Relaxed structures: Ti2CN

Biaxial strain was applied to Ti2CN in the (0001) plane. Positive strain is tensile. Indices refer to the conventional cell of the ordered crystal (R-3m). On the cubic axes of the simpler crystal in which C and N aren't told apart, (0001) is of the type {111}. The atoms and the rest of the lattice relaxed, so that the only stress is the imposed one.

Ti2CN (R-3m), -1% biaxial strain in the (0001) plane, relaxed in PBE (VASP):
{"group": "R-3m", "cell": {"a": 3.005, "c": 29.922}, "sites": [["C", "6c", 0, 0, 0.3759], ["N", "6c", 0, 0, 0.126], ["Ti", "3a", 0, 0, 0], ["Ti", "3b", 0, 0, 0.5], ["Ti", "6c", 0, 0, 0.2502]]}

Ti2CN (R-3m), -2% biaxial strain in the (0001) plane, relaxed in PBE (VASP):
{"group": "R-3m", "cell": {"a": 2.975, "c": 30.098}, "sites": [["C", "6c", 0, 0, 0.3759], ["N", "6c", 0, 0, 0.1259], ["Ti", "3a", 0, 0, 0], ["Ti", "3b", 0, 0, 0.5], ["Ti", "6c", 0, 0, 0.2501]]}

Ti2CN (R-3m), -3% biaxial strain in the (0001) plane, relaxed in PBE (VASP):
{"group": "R-3m", "cell": {"a": 2.944, "c": 30.276}, "sites": [["C", "6c", 0, 0, 0.3758], ["N", "6c", 0, 0, 0.1259], ["Ti", "3a", 0, 0, 0], ["Ti", "3b", 0, 0, 0.5], ["Ti", "6c", 0, 0, 0.2501]]}

Ti2CN (R-3m), -3% biaxial strain in the (0001) plane, other dimensions held, relaxed in PBE (VASP):
{"group": "R-3m", "cell": {"a": 2.944, "c": 29.751}, "sites": [["C", "6c", 0, 0, 0.3758], ["N", "6c", 0, 0, 0.1259], ["Ti", "3a", 0, 0, 0], ["Ti", "3b", 0, 0, 0.5], ["Ti", "6c", 0, 0, 0.25]]}
